Trigonal GaCI from first principles

The starting structure is that of YCI (C2/m), with Y replaced by Ga.

Method
The geometry is from rev-vdW-DF2 (VASP, 520 eV cutoff) under symmetry constraints.

Computing times, on virtual CPUs of a shared server
Method | k-points | One run
rev-vdW-DF2 (VASP) | 11×11×11 | 2.6 min on 8 CPUs
One run is the wall time to compute the 6-atom cell from scratch, at fixed geometry with those k-points, plus any analysis of its bands, orbitals and charges, which differs between methods.

The density of states is a broadened average over interpolated bands, and can be 20% or more from the value at the Fermi level itself. The formation energy's elemental references include diamond-cubic C and the I2 molecule.

Structure
{"space_group": "P-3m1 (No. 164)", "abc_angstrom": [3.532, 3.532, 11.05], "angles": [90, 90, 120], "sites": [["C", "2c", 0, 0, 0.0615], ["Ga", "2d", 0.6667, 0.3333, 0.1414], ["I", "2d", 0.3333, 0.6667, 0.338]]}

Properties
Property | rev-vdW-DF2
Formation energy (eV/atom) | 0.182
Volume per atom (Å³) | 19.90
Density of states at E_F (states/eV per atom) | 0.31

It has no band gap in rev-vdW-DF2, and the states at the Fermi level are mainly I p.

Stability
In rev-vdW-DF2 it is unstable against its elements.